Nb4SSe7 (Pm)

Nb4SSe7 was derived from W4SSe7 (Pm; itself made from WSe2 by substitution) by replacing W by Nb.

How was it computed?
Structure relaxed by PBE+D3(BJ) in the program VASP.

Computing times, on virtual CPUs of a shared server
Method | k-points | One run
PBE+D3(BJ) (VASP) | 6×10×3 | 5.9 min on 2 CPUs
r2SCAN+rVV10 (VASP) | 6×10×3 | 4.4 min on 8 CPUs
One run is the wall time to compute the 12-atom cell from scratch, at fixed geometry with those k-points, plus any analysis of its bands, orbitals and charges, which differs between methods.

The density of states is a broadened average over interpolated bands, and can be 20% or more from the value at the Fermi level itself. The orbitals' densities at the program's own Fermi level add up to more than the PBE+D3(BJ) density of states. Two such values in three are over 10% too low, and some by half. The formation energy's elemental references include the S8 molecule.

Where are the atoms?
The crystal is monoclinic (Pm). Its primitive cell in extended XYZ format, in Å:
12
Lattice="5.9073 0 -0.0011 0 3.4075 0 -0.0026 0 12.4955" pbc="T T T"
S 1.953 0 1.545
Se 0.986 1.704 11.079
Se 4.929 1.704 4.726
Se 0.985 1.704 7.701
Se 4.925 1.704 1.419
Se 3.94 0 11.071
Se 1.96 0 4.811
Se 3.939 0 7.701
Nb 4.928 1.704 9.386
Nb 1.045 1.704 3.068
Nb 1.968 0 9.39
Nb 3.869 0 3.07

What does the calculation predict?
Method | Formation energy (eV/atom) | Volume per atom (Å³) | Density of states within 0.4 eV of E_F (states/eV per atom)
PBE+D3(BJ) | −0.887 | 20.96 | 0.69

It has no band gap in PBE+D3(BJ), and the states at the Fermi level are mainly Nb d. The tight-binding model GFN1-xTB has no result, as it relaxes the crystal to another structure.